Relaxed structures: Cu2O

In Cu2O, every Cu atom was replaced by Na or Ag. Each began in the structure of Cu2O, and the atoms and the lattice relaxed within its symmetry.

Na2O (Pn-3m), unstable to distortion according to a learned potential, relaxed in LDA (Quantum ESPRESSO):
{"group": "Pn-3m", "origin": 2, "cell": {"a": 4.922}, "sites": [["Na", "4c", 0, 0, 0.5], ["O", "2a", 0.25, 0.25, 0.25]]}
